Crystal record: Ga2Al3P4As (Imm2)

The starting structure is that of AlP (F-43m), with 1/5 of the P replaced by As and 2/5 of the Al replaced by Ga in one ordered arrangement.

Method
Structure relaxed by r2SCAN in the program VASP. Also run on that structure: the hybrid HSE03 (VASP). Relaxed separately: PBEsol (VASP) and the machine-learned potential MACE-MPA-0.

Computing times, on virtual CPUs of a shared Intel Xeon server
Method | k-points | One run
r2SCAN (VASP) | 7×7×7 | 6.1 min on 4 CPUs
PBEsol (VASP) | 7×7×7 | 4.6 min on 2 CPUs
MS2 (VASP) | 7×7×7 | 4.4 min on 6 CPUs
HSE03 (VASP) | 4×4×4 | 8.1 min on 16 CPUs
MACE-MPA-0 | n/a | under 1 s on 1 CPU
One run is the wall time to compute the 10-atom cell from scratch, at fixed geometry with those k-points, plus any analysis of its bands, orbitals and charges, which differs between methods.

The formation energy's elemental references include orthorhombic P.

Structure
The crystal is orthorhombic (Imm2). Its primitive cell in fractional coordinates:
a, b, c = 3.893, 3.893, 14.031 Å; α, β, γ = 97.97°, 82.03°, 90°
Al 0.403 0.597 0.194
Al 0.7972 0.2028 0.4056
Al 0.1983 0.8017 0.6033
P 0.9522 0.5478 0.0956
P 0.7478 0.7522 0.5045
P 0.1492 0.3508 0.7016
P 0.5507 0.9493 0.8986
Ga 0.0016 0.9984 0.9968
Ga 0.5998 0.4002 0.8003
As 0.3501 0.1499 0.2998

Ga has 4 P at 2.37 Å.

Stability
At 0 K, MACE-MPA-0 finds no imaginary vibration in a supercell of 40 atoms.

Properties
Band gap (eV): r2SCAN gives 1.83, HSE03 gives 2.02, PBEsol gives 1.38
Formation energy (eV/atom): r2SCAN gives −0.628, PBEsol gives −0.472, MACE-MPA-0 gives −0.521
Volume per atom (Å³): r2SCAN gives 20.85, PBEsol gives 20.79, MACE-MPA-0 gives 21.27
Bulk modulus (GPa): MACE-MPA-0 gives 89
Harmonic-mean hole mass (m_e): r2SCAN gives 0.29, PBEsol gives 0.27

In r2SCAN the gap is indirect; the valence edge is mainly P p and As p.